Relaxed structures: Pt2GeSi

Films of Pt2GeSi with (100) faces were cut to different thicknesses. Each has the bulk's composition, and bare surfaces. Indices refer to the conventional cell of the ordered crystal (Pmn21). The in-plane lattice was held at the bulk's, and all atoms relaxed.

Pt2GeSi (Pmn21), relaxed in PBE (GPAW):
{"group": "Pmn2_1", "cell": {"a": 3.664, "b": 5.799, "c": 6.071}, "sites": [["Ge", "2a", 0, 0.9356, 0.4155], ["Pt", "2a", 0, 0.2594, 0.6928], ["Pt", "2a", 0, 0.7368, 0.8065], ["Si", "2a", 0, 0.4332, 0.0853]]}

The (100) surface of Pt2GeSi (Pmn21), 3.7 Å film, relaxed in PBE (GPAW):
8
Lattice="5.7989 0 0 0 6.071 0 0 0 14.8321" pbc="T T F"
Ge 0 0 5.917
Si 2.899 3.036 6.184
Pt 1.449 1.518 7.416
Pt 4.35 1.518 7.416
Pt 1.449 4.553 7.416
Pt 4.35 4.553 7.416
Si 2.899 0 8.649
Ge 0 3.035 8.915

The (100) surface of Pt2GeSi (Pmn21), 5.5 Å film, relaxed in PBE (GPAW):
12
Lattice="5.7989 0 0 0 6.071 0 0 0 16.6642" pbc="T T F"
Ge 5.426 0.426 6.418
Si 2.525 2.664 6.646
Pt 4.342 4.246 6.695
Pt 1.535 4.851 6.687
Pt 1.461 1.212 8.332
Pt 4.282 1.749 8.332
Ge 0.285 3.503 8.332
Si 3.227 5.588 8.332
Si 2.525 2.664 10.018
Pt 4.342 4.246 9.97
Pt 1.535 4.851 9.978
Ge 5.426 0.426 10.247

The (100) surface of Pt2GeSi (Pmn21), 7.3 Å film, relaxed in PBE (GPAW):
16
Lattice="5.7989 0 0 0 6.071 0 0 0 18.4964" pbc="T T F"
Ge 5.415 0.44 6.303
Si 2.525 2.689 6.656
Pt 4.386 4.25 6.724
Pt 1.536 4.853 6.726
Pt 1.494 1.195 8.27
Pt 4.289 1.779 8.258
Si 3.262 5.563 8.337
Ge 0.316 3.515 8.397
Ge 5.483 0.479 10.099
Si 2.537 2.528 10.16
Pt 4.304 4.231 10.226
Pt 1.51 4.814 10.238
Pt 1.413 1.215 11.772
Pt 4.263 1.818 11.77
Si 3.273 5.724 11.841
Ge 0.384 3.475 12.194
